Relaxed structures: In8As3Sb5

One point defect at a time was put into In8As3Sb5: In vacancy (site 2 of 8); In vacancy (site 6 of 8); Sb vacancy (site 4 of 5). The perfect cell has 48 atoms. Its lattice was held, and the atoms relaxed.

A neutral In vacancy (site 2 of 8) in In8As3Sb5 (R3m), 48-atom cell, spin-polarized, relaxed in r2SCAN:
47
Lattice="-6.782 -3.9156 0 0 -7.8312 0 2.2607 1.3052 29.5244" pbc="T T T"
Sb -4.142 -8.049 2.718
Sb -2.259 -3.478 2.718
Sb -0.374 -0.216 2.714
In -4.52 -5.22 3.427
In 0.001 -5.22 3.427
Sb -2.267 -1.309 5.986
Sb -4.525 -5.223 6.321
Sb -0.004 -5.223 6.321
In -2.265 -6.631 7.28
In -4.438 -2.562 7.284
In -0.093 -2.562 7.28
Sb -2.263 -6.535 10.138
Sb -4.518 -2.608 10.14
Sb -0.009 -2.608 10.138
In -4.525 -7.832 11.188
In -2.263 -3.918 11.188
In -0.003 -0.002 11.189
As -4.526 -7.83 13.854
As -2.262 -3.92 13.854
As 0.001 0.001 13.856
In -4.523 -5.222 14.645
In -0.002 -5.221 14.645
In -2.263 -1.307 14.638
Sb -4.52 -5.222 17.51
Sb 0 -5.219 17.51
Sb -2.263 -1.306 17.505
In -2.259 -6.529 18.549
In -4.524 -2.612 18.549
In -0.002 -2.608 18.549
Sb -2.255 -6.527 21.387
Sb -4.524 -2.612 21.387
Sb 0.002 -2.604 21.387
In -4.52 -7.831 22.433
In -2.26 -3.915 22.433
In 0.001 0.001 22.458
As -4.518 -7.829 25.077
As -2.258 -3.914 25.077
As 0.003 0.002 25.108
In -4.508 -5.226 25.905
In 0.002 -5.207 25.905
In -2.268 -1.31 25.904
As -4.499 -5.229 28.559
As 0.004 -5.197 28.559
As -2.275 -1.313 28.558
In -2.235 -6.536 29.398
In 0.004 -2.583 29.398
In 2.243 1.295 29.397

A neutral In vacancy (site 2 of 8) in In8As3Sb5 (R3m), 48-atom cell, spin-polarized, relaxed in PBEsol:
47
Lattice="-6.7492 -3.8967 0 0 -7.7934 0 2.2497 1.2989 29.3612" pbc="T T T"
Sb -4.052 -8.052 2.765
Sb -2.249 -3.38 2.765
Sb -0.442 -0.255 2.761
In -4.498 -5.196 3.38
In 0.001 -5.194 3.38
Sb -2.255 -1.302 5.798
Sb -4.503 -5.197 6.262
Sb -0.003 -5.198 6.262
In -2.253 -6.628 7.184
In -4.39 -2.534 7.186
In -0.117 -2.534 7.184
Sb -2.25 -6.51 10.031
Sb -4.488 -2.591 10.031
Sb -0.013 -2.59 10.031
In -4.505 -7.791 11.088
In -2.251 -3.903 11.088
In 0.004 0.002 11.089
As -4.504 -7.791 13.744
As -2.25 -3.902 13.744
As 0.004 0.002 13.746
In -4.5 -5.196 14.541
In -0.001 -5.195 14.541
In -2.251 -1.3 14.526
Sb -4.497 -5.197 17.4
Sb 0 -5.192 17.4
Sb -2.252 -1.3 17.39
In -2.247 -6.5 18.453
In -4.502 -2.599 18.453
In -0.003 -2.593 18.453
Sb -2.242 -6.498 21.279
Sb -4.504 -2.601 21.278
Sb 0.001 -2.589 21.279
In -4.499 -7.793 22.343
In -2.25 -3.896 22.343
In 0.001 0 22.377
As -4.498 -7.792 24.979
As -2.248 -3.896 24.979
As 0.002 0.001 25.02
In -4.485 -5.203 25.804
In 0.001 -5.18 25.804
In -2.262 -1.306 25.803
As -4.473 -5.208 28.453
As 0.002 -5.166 28.453
As -2.271 -1.311 28.453
In -2.219 -6.51 29.291
In 0.002 -2.563 29.291
In 2.223 1.284 29.29

A neutral In vacancy (site 6 of 8) in In8As3Sb5 (R3m), 48-atom cell, spin-polarized, relaxed in r2SCAN:
47
Lattice="-6.782 -3.9156 0 0 -7.8312 0 2.2607 1.3052 29.5244" pbc="T T T"
Sb -4.522 -7.829 2.541
Sb -2.259 -3.918 2.541
Sb -0.003 -0.002 2.536
In -4.524 -5.217 3.57
In 0.003 -5.225 3.57
In -2.264 -1.307 3.57
Sb -4.52 -5.212 6.415
Sb 0.008 -5.224 6.415
Sb -2.266 -1.308 6.414
In -2.26 -6.526 7.455
In -4.521 -2.61 7.491
In 0.001 -2.61 7.455
Sb -2.256 -6.524 10.279
Sb -4.517 -2.608 10.322
Sb 0.004 -2.608 10.279
In -4.518 -7.812 11.365
In -2.242 -3.922 11.365
In -0.01 -0.006 11.363
As -4.513 -7.805 13.995
As -2.234 -3.921 13.995
As -0.009 -0.005 13.994
In -4.513 -5.192 14.846
In 0.029 -5.228 14.846
In -2.271 -1.311 14.845
Sb 0.382 -5.437 17.679
Sb -4.518 -4.781 17.679
Sb -2.637 -1.523 17.673
In -2.258 -6.526 18.394
In 0.002 -2.608 18.394
Sb -4.533 -2.617 20.958
Sb -2.268 -6.53 21.287
Sb -0.007 -2.615 21.287
In -4.529 -7.945 22.274
In -2.363 -3.865 22.274
In 0.083 0.048 22.278
As -4.525 -7.841 24.945
As -2.271 -3.914 24.945
As 0.002 0.001 24.948
In -4.525 -5.223 25.728
In -0.004 -5.223 25.728
In -2.266 -1.308 25.73
As -4.524 -5.226 28.41
As -0.005 -5.22 28.41
As -2.261 -1.305 28.412
In -2.263 -6.527 29.195
In -4.525 -2.612 29.187
In -0.002 -2.612 29.195

A neutral In vacancy (site 6 of 8) in In8As3Sb5 (R3m), 48-atom cell, spin-polarized, relaxed in PBEsol:
47
Lattice="-6.7492 -3.8967 0 0 -7.7934 0 2.2497 1.2989 29.3612" pbc="T T T"
Sb -4.5 -7.79 2.521
Sb -2.247 -3.898 2.521
Sb -0.003 -0.002 2.512
In -4.502 -5.19 3.555
In 0.003 -5.2 3.555
In -2.253 -1.301 3.555
Sb -4.5 -5.186 6.388
Sb 0.008 -5.201 6.388
Sb -2.258 -1.304 6.388
In -2.251 -6.495 7.431
In -0.001 -2.598 7.431
In -4.5 -2.598 7.476
Sb -2.248 -6.493 10.244
Sb 0.002 -2.597 10.244
Sb -4.498 -2.597 10.299
In -4.499 -7.771 11.339
In -2.23 -3.907 11.339
In -0.018 -0.01 11.338
As -4.495 -7.76 13.966
As -2.219 -3.909 13.966
As -0.021 -0.012 13.965
In -4.495 -5.158 14.807
In 0.035 -5.21 14.807
In -2.274 -1.313 14.807
Sb 0.452 -5.455 17.632
Sb -4.498 -4.674 17.632
Sb -2.697 -1.557 17.628
In -2.249 -6.493 18.262
In 0.001 -2.597 18.262
Sb -4.508 -2.602 20.712
Sb -2.254 -6.497 21.143
Sb -0.004 -2.6 21.143
In -4.504 -7.926 22.107
In -2.366 -3.834 22.107
In 0.105 0.061 22.11
As -4.5 -7.806 24.769
As -2.261 -3.89 24.769
As 0.009 0.005 24.771
In -4.5 -5.198 25.554
In -0.003 -5.195 25.554
In -2.25 -1.299 25.556
As -4.499 -5.201 28.228
As -0.004 -5.193 28.228
As -2.246 -1.297 28.23
In -2.25 -6.494 29.021
In -4.501 -2.599 29.009
In 0 -2.599 29.021

A neutral Sb vacancy (site 4 of 5) in In8As3Sb5 (R3m), 48-atom cell, relaxed in r2SCAN:
47
Lattice="-6.782 -3.9156 0 0 -7.8312 0 2.2607 1.3052 29.5244" pbc="T T T"
Sb -4.523 -7.83 2.565
Sb -2.261 -3.916 2.566
Sb 0 -0.002 2.565
In -2.262 -9.136 3.588
In -4.521 -5.221 3.594
In 0 -5.222 3.588
Sb -2.261 -9.133 6.432
Sb -4.523 -5.221 6.44
Sb 0.003 -5.222 6.432
In -2.258 -6.524 7.463
In -4.518 -2.609 7.463
In -0.005 -2.613 7.462
Sb -2.262 -6.523 10.304
Sb -4.52 -2.613 10.304
Sb 0.003 -2.609 10.303
In -4.52 -7.834 11.334
In -0.002 -7.829 11.334
In -2.257 -3.913 11.335
As -4.519 -7.859 14.001
As -0.023 -7.816 14.001
As -2.234 -3.9 14.002
In -4.52 -5.22 14.411
In 0.002 -5.22 14.916
In -2.259 -1.304 14.916
Sb -0.001 -5.219 17.729
Sb -2.26 -1.307 17.729
In -2.75 -6.247 18.322
In -4.524 -3.174 18.322
In 0.49 -2.327 18.323
Sb -2.271 -6.521 21.213
Sb -4.522 -2.622 21.213
Sb 0.01 -2.605 21.214
In -4.522 -7.815 22.309
In -2.277 -3.925 22.308
In 0.014 -0.009 22.309
As -4.522 -7.842 24.969
As -0.01 -7.826 24.969
As -2.252 -3.91 24.969
In -4.522 -5.221 25.748
In -0.001 -5.221 25.769
In -2.261 -1.306 25.769
As -4.523 -5.222 28.425
As -0.001 -5.221 28.439
As -2.261 -1.305 28.439
In -2.263 -6.525 29.227
In -4.522 -2.613 29.227
In 0 -2.61 29.228

A neutral Sb vacancy (site 4 of 5) in In8As3Sb5 (R3m), 48-atom cell, relaxed in PBEsol:
47
Lattice="-6.7492 -3.8967 0 0 -7.7934 0 2.2497 1.2989 29.3612" pbc="T T T"
Sb -4.501 -7.791 2.549
Sb -2.251 -3.897 2.549
Sb 0.001 -0.003 2.549
In -2.252 -9.092 3.574
In -4.499 -5.195 3.585
In -0.001 -5.197 3.574
Sb -4.498 -5.195 6.419
Sb -0.001 -5.196 6.405
Sb -2.251 -1.299 6.405
In -4.5 -10.386 7.446
In -2.246 -6.498 7.446
In -0.004 -2.6 7.444
Sb -4.499 -10.385 10.272
Sb -2.244 -6.498 10.272
Sb -0.005 -2.6 10.271
In -4.5 -7.783 11.31
In -2.259 -3.902 11.309
In 0.009 -0.005 11.31
As -4.498 -7.82 13.965
As -0.022 -7.779 13.965
As -2.226 -3.883 13.963
In -4.498 -5.195 14.461
In 0 -5.194 14.86
In -2.249 -1.299 14.86
Sb -0.002 -5.189 17.664
Sb -2.245 -1.304 17.664
In -2.762 -6.205 18.163
In -4.505 -3.186 18.163
In 0.526 -2.294 18.162
Sb -2.254 -6.493 21.041
Sb -4.501 -2.602 21.041
Sb 0.004 -2.595 21.039
In -2.274 -3.911 22.149
In -4.501 -7.766 22.15
In 0.023 -0.015 22.15
As -4.5 -7.805 24.804
As -0.01 -7.788 24.804
As -2.24 -3.891 24.803
In -4.5 -5.196 25.58
In 0 -5.196 25.602
In -2.25 -1.299 25.602
As -4.501 -5.197 28.253
As 0 -5.196 28.268
As -2.25 -1.299 28.268
In -2.253 -6.493 29.056
In -4.5 -2.601 29.056
In -0.001 -2.598 29.056
